Relaxed structures: In3GaTe2Se2

The amount of Si in In3GaTe2Se2 was varied, by putting it in place of one In atom (next to 1 Ga and 3 Te) in cells of 32 and 16 atoms. In each cell the atoms and the lattice relaxed.

Si substituting for In (next to 1 Ga and 3 Te) in In3GaTe2Se2 (P3m1), 8.33% Si, relaxed in PBE+D3(BJ):
{"group": "P3m1", "cell": {"a": 8.183, "c": 16.902}, "sites": [["Ga", "1a", 0, 0, 0.6684], ["Ga", "3d", 0.504, 0.008, 0.6537], ["In", "1c", "2/3", "1/3", 0.1788], ["In", "1c", "2/3", "1/3", 0.345], ["In", "3d", 0.1664, 0.3328, 0.3454], ["In", "3d", 0.1668, 0.3336, 0.1804], ["In", "3d", 0.5099, 0.0197, 0.8087], ["Se", "1a", 0, 0, 0.4199], ["Se", "1c", "2/3", "1/3", 0.5893], ["Se", "3d", 0.0008, 0.5004, 0.4195], ["Se", "3d", 0.1618, 0.3236, 0.6027], ["Si", "1a", 0, 0, 0.8178], ["Te", "1a", 0, 0, 0.0902], ["Te", "1c", "2/3", "1/3", 0.912], ["Te", "3d", 0.0022, 0.5011, 0.0888], ["Te", "3d", 0.1585, 0.3171, 0.8936]]}

Si substituting for In (next to 1 Ga and 3 Te) in In3GaTe2Se2 (P3m1), 16.7% Si, relaxed in PBE+D3(BJ):
16
Lattice="-2.05 -3.5506 0 -2.05 3.5506 0 0 0 -33.1633" pbc="T T T"
Te -2.05 -1.184 -31.567
In -2.05 1.184 -30.048
Ga -2.05 1.184 -27.421
Se -2.05 -1.184 -26.393
Se -2.05 1.184 -23.39
In -2.05 -1.184 -22.15
In -2.05 -1.184 -19.359
Te -2.05 1.184 -17.823
Te -2.05 -1.184 -14.653
Si -2.05 1.184 -13.527
Ga -2.05 1.184 -11.085
Se -2.05 -1.184 -10.136
Se -2.05 1.184 -7.153
In -2.05 -1.184 -5.9
In -2.05 -1.184 -3.111
Te -2.05 1.184 -1.59
